Relaxed structures: MgMn3STe3

In MgMn3STe3, every S atom was replaced by O or Se. Each began in the structure of MgMn3STe3, and the atoms and the lattice relaxed within its symmetry.

MgMn3STe3 (C2), spin-polarized, relaxed in LDA (VASP):
{"group": "C2", "cell": {"a": 7.865, "b": 12.167, "c": 8.233, "beta": 92.31}, "sites": [["Mg", "2a", 0, 0.2371, 0], ["Mg", "2b", 0, 0.2371, 0.5], ["Mn", "2a", 0, 0.7333, 0], ["Mn", "2b", 0, 0.734, 0.5], ["Mn", "4c", 0.1918, 0.5088, 0.2362], ["Mn", "4c", 0.1919, 0.5087, 0.7368], ["S", "4c", 0.0001, 0.6486, 0.7498], ["Te", "4c", 0, 0.0946, 0.75], ["Te", "4c", 0.2429, 0.8841, 0.0101], ["Te", "4c", 0.2432, 0.8844, 0.5103]]}

MgMn3OTe3 (C2), spin-polarized, unstable to distortion according to a learned potential, relaxed in r2SCAN (our DFT code):
{"group": "C2", "cell": {"a": 8.394, "b": 11.801, "c": 8.237, "beta": 91.07}, "sites": [["Mg", "2a", 0, 0.2525, 0], ["Mg", "2b", 0, 0.2524, 0.5], ["Mn", "2a", 0, 0.7078, 0], ["Mn", "2b", 0, 0.7082, 0.5], ["Mn", "4c", 0.1966, 0.5235, 0.2424], ["Mn", "4c", 0.1966, 0.5234, 0.7427], ["O", "4c", 0, 0.6248, 0.2496], ["Te", "4c", 0, 0.1086, 0.75], ["Te", "4c", 0.2362, 0.8796, 0.0055], ["Te", "4c", 0.2363, 0.8797, 0.5055]]}

MgMn3SeTe3 (C2), spin-polarized, relaxed in LDA (VASP):
{"group": "C2", "cell": {"a": 8.392, "b": 12.084, "c": 4.208, "beta": 91.1}, "sites": [["Mg", "2a", 0, 0.2484, 0], ["Mn", "2a", 0, 0.7373, 0], ["Mn", "4c", 0.2246, 0.5063, 0.4886], ["Se", "2b", 0, 0.6334, 0.5], ["Te", "2b", 0, 0.1062, 0.5], ["Te", "4c", 0.2379, 0.8811, 0.0063]]}

MgMn3SeTe3 (C2), spin-polarized, relaxed in r2SCAN (our DFT code):
{"group": "C2", "cell": {"a": 8.815, "b": 12.479, "c": 4.395, "beta": 90.28}, "sites": [["Mg", "2a", 0, 0.2504, 0], ["Mn", "2a", 0, 0.7383, 0], ["Mn", "4c", 0.2348, 0.5058, 0.4977], ["Se", "2b", 0, 0.6273, 0.5], ["Te", "2b", 0, 0.1181, 0.5], ["Te", "4c", 0.2439, 0.8771, 0.0008]]}

MgMn3SeTe3 (C2), spin-polarized, relaxed in HISS (our DFT code):
{"group": "C2", "cell": {"a": 8.901, "b": 12.571, "c": 4.443, "beta": 90.16}, "sites": [["Mg", "2a", 0, 0.2503, 0], ["Mn", "2a", 0, 0.7391, 0], ["Mn", "4c", 0.2366, 0.5055, 0.4987], ["Se", "2b", 0, 0.6266, 0.5], ["Te", "2b", 0, 0.1213, 0.5], ["Te", "4c", 0.2464, 0.8758, 0.0007]]}

MgMn3SeTe3 (C2), held on the lattice of MgMn3STe3, spin-polarized, relaxed in PBEsol (our DFT code):
{"group": "C2", "cell": {"a": 8.421, "b": 12.099, "c": 4.197, "beta": 91.47}, "sites": [["Mg", "2a", 0, 0.2474, 0], ["Mn", "2a", 0, 0.7389, 0], ["Mn", "4c", 0.2238, 0.5066, 0.4828], ["Se", "2b", 0, 0.6344, 0.5], ["Te", "2b", 0, 0.1064, 0.5], ["Te", "4c", 0.2404, 0.8798, 0.0125]]}
